Relaxed structures: SnSi2O6

In SnSi2O6, a fraction x of the Si atoms was replaced by Ge. Every composition used one cell of 9 atoms with 2 of these sites, and the atoms and the lattice relaxed.

SnSiGeO6 (P1), relaxed in PBE (VASP):
9
Lattice="4.708 -2.5347 0.0089 4.6693 2.4625 0.0256 0.0223 0.0191 5.8475" pbc="T T T"
O 7.288 0.51 0.465
Ge 7.223 -1.193 0.933
O 4.117 0.904 1.495
O 6.053 -1.476 2.224
Sn 4.699 -0.261 2.965
O 3.272 -1.376 3.711
O 5.385 0.83 4.438
Si 2.184 -1.135 4.917
O 2.096 0.459 5.313

SnGe2O6 (C2), relaxed in PBE (VASP):
{"group": "C2", "cell": {"a": 9.379, "b": 5.046, "c": 5.948, "beta": 90.25}, "sites": [["Ge", "4c", 0.2279, 0.2255, 0.1596], ["O", "4c", 0.0575, 0.3285, 0.2452], ["O", "4c", 0.1508, 0.787, 0.6177], ["O", "4c", 0.2175, 0.8826, 0.094], ["Sn", "2b", 0, 0.5529, 0.5]]}
